Relaxed structures: CdMnS2

Biaxial strain was applied to CdMnS2 in the (001) plane. Positive strain is tensile. Indices refer to the conventional cell of the ordered crystal (C2/m). On the hexagonal axes of the simpler crystal in which Mn and Cd aren't told apart, (001) is of the type {0001}. The atoms and the rest of the lattice relaxed, so that the only stress is the imposed one.

CdMnS2 (C2/m), +1% biaxial strain in the (001) plane, spin-polarized, relaxed in PBE (VASP):
{"group": "C2/m", "cell": {"a": 6.591, "b": 3.788, "c": 6.227, "beta": 90.36}, "sites": [["Cd", "2c", 0, 0, 0.5], ["Mn", "2a", 0, 0, 0], ["S", "4i", 0.1668, 0.5, 0.2295]]}

CdMnS2 (C2/m), +2% biaxial strain in the (001) plane, spin-polarized, relaxed in PBE (VASP):
{"group": "C2/m", "cell": {"a": 6.656, "b": 3.826, "c": 6.182, "beta": 90.44}, "sites": [["Cd", "2c", 0, 0, 0.5], ["Mn", "2a", 0, 0, 0], ["S", "4i", 0.1666, 0.5, 0.2296]]}

CdMnS2 (C2/m), +3% biaxial strain in the (001) plane, spin-polarized, relaxed in PBE (VASP):
{"group": "C2/m", "cell": {"a": 6.721, "b": 3.863, "c": 6.14, "beta": 90.6}, "sites": [["Cd", "2c", 0, 0, 0.5], ["Mn", "2a", 0, 0, 0], ["S", "4i", 0.1666, 0.5, 0.2296]]}

CdMnS2 (C2/m), +3% biaxial strain in the (001) plane, other dimensions held, spin-polarized, relaxed in PBE (VASP):
{"group": "C2/m", "cell": {"a": 6.721, "b": 3.863, "c": 6.274, "beta": 90.26}, "sites": [["Cd", "2c", 0, 0, 0.5], ["Mn", "2a", 0, 0, 0], ["S", "4i", 0.1663, 0.5, 0.2301]]}
